Relaxed structures: In3Al3N2As4

In In3Al3N2As4, every In atom was replaced by Ga or Sb. Each began in the structure of In3Al3N2As4, and the atoms and the lattice relaxed within its symmetry.

Ga3Al3N2As4 (P3m1), held on the lattice of In3Al3N2As4, relaxed in PBEsol (VASP):
{"group": "P3m1", "cell": {"a": 3.856, "c": 19.428}, "sites": [["Al", "1a", 0, 0, 0.8633], ["Al", "1c", "2/3", "1/3", 0.3061], ["Al", "1c", "2/3", "1/3", 0.6763], ["As", "1a", 0, 0, 0.624], ["As", "1c", "2/3", "1/3", 0.1259], ["As", "1c", "2/3", "1/3", 0.4405], ["As", "1c", "2/3", "1/3", 0.8083], ["Ga", "1a", 0, 0, 0.1783], ["Ga", "1a", 0, 0, 0.4919], ["Ga", "1c", "2/3", "1/3", 0.9915], ["N", "1a", 0, 0, 0.2815], ["N", "1a", 0, 0, 0.9623]]}
